Relaxed structures: Ba2CuO3

In Ba2CuO3, a fraction x of the Cu atoms was replaced by Co. Every composition used one cell of 12 atoms with 2 of these sites, and the atoms and the lattice relaxed.

Ba4CoCuO6 (C2/m), spin-polarized, relaxed in PBEsol:
{"group": "C2/m", "cell": {"a": 5.667, "b": 12.691, "c": 5.666, "beta": 97.36}, "sites": [["Ba", "4g", 0, 0.3548, 0], ["Ba", "4h", 0, 0.1459, 0.5], ["Co", "2a", 0, 0, 0], ["Cu", "2d", 0, 0.5, 0.5], ["O", "4g", 0, 0.1505, 0], ["O", "4h", 0, 0.3531, 0.5], ["O", "4i", 0.2058, 0, 0.7924]]}

Ba4CoCuO6 (C2/m), spin-polarized, relaxed in HISS:
{"group": "C2/m", "cell": {"a": 5.759, "b": 12.719, "c": 5.76, "beta": 99.68}, "sites": [["Ba", "4g", 0, 0.3545, 0], ["Ba", "4h", 0, 0.1457, 0.5], ["Co", "2a", 0, 0, 0], ["Cu", "2d", 0, 0.5, 0.5], ["O", "4g", 0, 0.1459, 0], ["O", "4h", 0, 0.3529, 0.5], ["O", "4i", 0.206, 0, 0.7978]]}

Ba4CoCuO6 (C2/m), spin-polarized, relaxed in HSE06:
{"group": "C2/m", "cell": {"a": 5.785, "b": 12.719, "c": 5.786, "beta": 99.53}, "sites": [["Ba", "4g", 0, 0.3549, 0], ["Ba", "4h", 0, 0.1455, 0.5], ["Co", "2a", 0, 0, 0], ["Cu", "2d", 0, 0.5, 0.5], ["O", "4g", 0, 0.1467, 0], ["O", "4h", 0, 0.3526, 0.5], ["O", "4i", 0.2061, 0, 0.7972]]}
